Relaxed structures: LiCrNbO4

In LiCrNbO4, every Cr atom was replaced by V, Mn or Co. Each began in the structure of LiCrNbO4, and the atoms and the lattice relaxed within its symmetry.

LiCrNbO4 (P4322), spin-polarized, unstable to distortion according to a learned potential, relaxed in PBEsol:
{"group": "P4_322", "cell": {"a": 6.093, "c": 8.044}, "sites": [["Cr", "4b", 0.2494, 0.5, 0.25], ["Li", "4a", 0, 0.2413, 0], ["Nb", "4c", 0.2448, 0.2448, 0.625], ["O", "8d", 0.0202, 0.2624, 0.2595], ["O", "8d", 0.2669, 0.4857, 0.0024]]}

LiVNbO4 (P4322), spin-polarized, not the ground state, relaxed in PBEsol:
{"group": "P4_322", "cell": {"a": 5.976, "c": 8.565}, "sites": [["Li", "4a", 0, 0.2364, 0], ["Nb", "4c", 0.2522, 0.2522, 0.625], ["O", "8d", 0.0088, 0.2599, 0.2548], ["O", "8d", 0.2607, 0.4968, 0.0116], ["V", "4b", 0.2447, 0.5, 0.25]]}

LiMnNbO4 (P4322), spin-polarized, not the ground state, relaxed in PBEsol:
{"group": "P4_322", "cell": {"a": 6.066, "c": 8.585}, "sites": [["Li", "4a", 0, 0.2333, 0], ["Mn", "4b", 0.2379, 0.5, 0.25], ["Nb", "4c", 0.2506, 0.2506, 0.625], ["O", "8d", 0.0002, 0.2524, 0.7487], ["O", "8d", 0.2541, 0.4975, 0.0023]]}

LiCoNbO4 (P4322), spin-polarized, relaxed in PBEsol:
{"group": "P4_322", "cell": {"a": 5.966, "c": 8.398}, "sites": [["Co", "4b", 0.2579, 0.5, 0.25], ["Li", "4a", 0, 0.2428, 0], ["Nb", "4c", 0.2471, 0.2471, 0.625], ["O", "8d", 0.0113, 0.257, 0.2543], ["O", "8d", 0.2543, 0.5, 0.0077]]}
